Relaxed structures: Sr2Pd4As3Sb

In Sr2Pd4As3Sb, every Sb atom was replaced by Pb or Bi. Each began in the structure of Sr2Pd4As3Sb, and the atoms and the lattice relaxed within its symmetry.

Sr2Pd4As3Sb (P-4m2), relaxed in PBEsol (VASP):
{"group": "P-4m2", "cell": {"a": 4.426, "c": 10.35}, "sites": [["As", "1d", 0, 0, 0.5], ["As", "2g", 0, 0.5, 0.8754], ["Pd", "1a", 0, 0, 0], ["Pd", "1b", 0.5, 0.5, 0], ["Pd", "2g", 0, 0.5, 0.6369], ["Sb", "1c", 0.5, 0.5, 0.5], ["Sr", "2g", 0, 0.5, 0.2386]]}

Sr2Pd4As3Sb (P-4m2), relaxed in SOGGA (VASP):
{"group": "P-4m2", "cell": {"a": 4.399, "c": 10.335}, "sites": [["As", "1d", 0, 0, 0.5], ["As", "2g", 0, 0.5, 0.8751], ["Pd", "1a", 0, 0, 0], ["Pd", "1b", 0.5, 0.5, 0], ["Pd", "2g", 0, 0.5, 0.6372], ["Sb", "1c", 0.5, 0.5, 0.5], ["Sr", "2g", 0, 0.5, 0.2392]]}

Sr2Pd4As3Pb (P-4m2), relaxed in PBEsol (VASP):
{"group": "P-4m2", "cell": {"a": 4.411, "c": 10.586}, "sites": [["As", "1d", 0, 0, 0.5], ["As", "2g", 0, 0.5, 0.8786], ["Pb", "1c", 0.5, 0.5, 0.5], ["Pd", "1a", 0, 0, 0], ["Pd", "1b", 0.5, 0.5, 0], ["Pd", "2g", 0, 0.5, 0.648], ["Sr", "2g", 0, 0.5, 0.2358]]}

Sr2Pd4As3Pb (P-4m2), relaxed in SOGGA (VASP):
{"group": "P-4m2", "cell": {"a": 4.384, "c": 10.567}, "sites": [["As", "1d", 0, 0, 0.5], ["As", "2g", 0, 0.5, 0.8783], ["Pb", "1c", 0.5, 0.5, 0.5], ["Pd", "1a", 0, 0, 0], ["Pd", "1b", 0.5, 0.5, 0], ["Pd", "2g", 0, 0.5, 0.648], ["Sr", "2g", 0, 0.5, 0.2362]]}

Sr2Pd4As3Bi (P-4m2), relaxed in PBEsol (VASP):
{"group": "P-4m2", "cell": {"a": 4.443, "c": 10.507}, "sites": [["As", "1d", 0, 0, 0.5], ["As", "2g", 0, 0.5, 0.879], ["Bi", "1c", 0.5, 0.5, 0.5], ["Pd", "1a", 0, 0, 0], ["Pd", "1b", 0.5, 0.5, 0], ["Pd", "2g", 0, 0.5, 0.6467], ["Sr", "2g", 0, 0.5, 0.2339]]}

Sr2Pd4As3Bi (P-4m2), relaxed in SOGGA (VASP):
{"group": "P-4m2", "cell": {"a": 4.416, "c": 10.493}, "sites": [["As", "1d", 0, 0, 0.5], ["As", "2g", 0, 0.5, 0.8787], ["Bi", "1c", 0.5, 0.5, 0.5], ["Pd", "1a", 0, 0, 0], ["Pd", "1b", 0.5, 0.5, 0], ["Pd", "2g", 0, 0.5, 0.6468], ["Sr", "2g", 0, 0.5, 0.2344]]}
